Orthorhombic AuIn3PAs3 from first principles

This crystal was derived from TlIn3PAs3 (Amm2; itself made from InAs by substitution) by replacing Tl by Ga, then replacing Ga by Au.

VASP relaxed the cell in PBE, with PBE PAW potentials (P, As, In_d, Au), a 450 eV cutoff, Gaussian smearing of 0.1 eV. A copy was also relaxed with the machine-learned potential SevenNet-l3i5.

Computing times, on virtual CPUs of a shared server
Method | k-points | One run
PBE (VASP) | 8×5×5 | 3.3 min on 1 CPU
SevenNet-l3i5 | n/a | under 1 s on 1 CPU
One run is the wall time to compute the 8-atom cell from scratch, at fixed geometry with those k-points, plus any analysis of its bands, orbitals and charges, which differs between methods.

The density of states is a broadened average over interpolated bands, and can be 20% or more from the value at the Fermi level itself. The formation energy's elemental references include orthorhombic P.

Orthorhombic, Amm2 (No. 38), with a = 4.259 Å, b = 8.512 Å, c = 12.223 Å
P 2a (0, 0, 0.5020)
As 2a (0, 0, 0.0082), 4e (1/2, 0.239, 0.2463)
In 4d (0, 0.244, 0.3774), 2b (1/2, 0, 0.6227)
Au 2b (1/2, 0, 0.1197)

Property | PBE | SevenNet-l3i5
Formation energy (eV/atom) | −0.085 | −0.101
Volume per atom (Å³) | 27.69 | 27.63
Bulk modulus (GPa) | n/a | 50
Density of states at E_F (states/eV per atom) | 0.36 | n/a

It has no band gap in PBE. The tight-binding model GFN1-xTB has no result, as it failed a test of convergence.

At 0 K, SevenNet-l3i5 finds no imaginary vibration in a supercell of 16 atoms.